Cubic Nb4Co3IrPb4 from first principles

This crystal was modelled from NbIrGe (F-43m) by replacing Ge by Pb, then replacing 75% of the Ir by Co in an ordered pattern.

How was it computed?
Our DFT code relaxed the cell in HSE06, with our DFT code's soft PAW datasets, plane waves to 420 eV, Gaussian smearing of 0.02 eV. A copy was also relaxed with r2SCAN (our DFT code) and the machine-learned potential SevenNet-0.

Computing times, on virtual CPUs of a shared AMD EPYC server
Method | k-points | One run
HSE06 (our DFT code) | 4×4×4 | 66 s on 4 CPUs
r2SCAN (our DFT code) | 4×4×4 | 53 s on 1 CPU
MS2 (VASP) | 4×4×4 | not given
HISS (our DFT code) | 3×3×3 | 72 s on 2 CPUs
SevenNet-0 | n/a | under 1 s on 1 CPU
One run is the wall time to compute the 12-atom cell from scratch, at fixed geometry with those k-points, plus any analysis of its bands, orbitals and charges, which differs between methods. Semilocal runs correct the energies, forces and stresses of HISS (our DFT code) for a coarse k-mesh, and a single run's time leaves them out.

The properties listed below are for a state with no moment on Co. Spin-orbit coupling is left out of the properties listed below, though the crystal holds Ir and Pb.

What does the calculation predict?
Property | HSE06 | r2SCAN | SevenNet-0
Band gap (eV) | 0.98 | 0.85 | n/a
Formation energy (eV/atom) | 0.032 | −0.043 | 0.110
Volume per atom (Å³) | 18.52 | 18.87 | 19.26
Bulk modulus (GPa) | 167 | 159 | 139
Harmonic-mean electron mass (m_e) | 0.693 | 1.105 | n/a
Shear modulus (GPa) | 67 | 63 | 21

What is known of its stability?
At 0 K, PBEsol in our DFT code finds no imaginary vibration at the zone centre. In HSE06 it is unstable against its elements.

Where are the atoms?
The crystal is cubic (P-43m). Its primitive cell in fractional coordinates:
a, b, c = 6.058, 6.058, 6.058 Å; α, β, γ = 90°, 90°, 90°
Pb 0.5089 0.5089 0.5089
Pb 0.5089 0.9911 0.9911
Pb 0.9911 0.5089 0.9911
Pb 0.9911 0.9911 0.5089
Nb 0.999 0.999 0.999
Nb 0.999 0.501 0.501
Nb 0.501 0.999 0.501
Nb 0.501 0.501 0.999
Ir 0.25 0.25 0.25
Co 0.25 0.75 0.75
Co 0.75 0.25 0.75
Co 0.75 0.75 0.25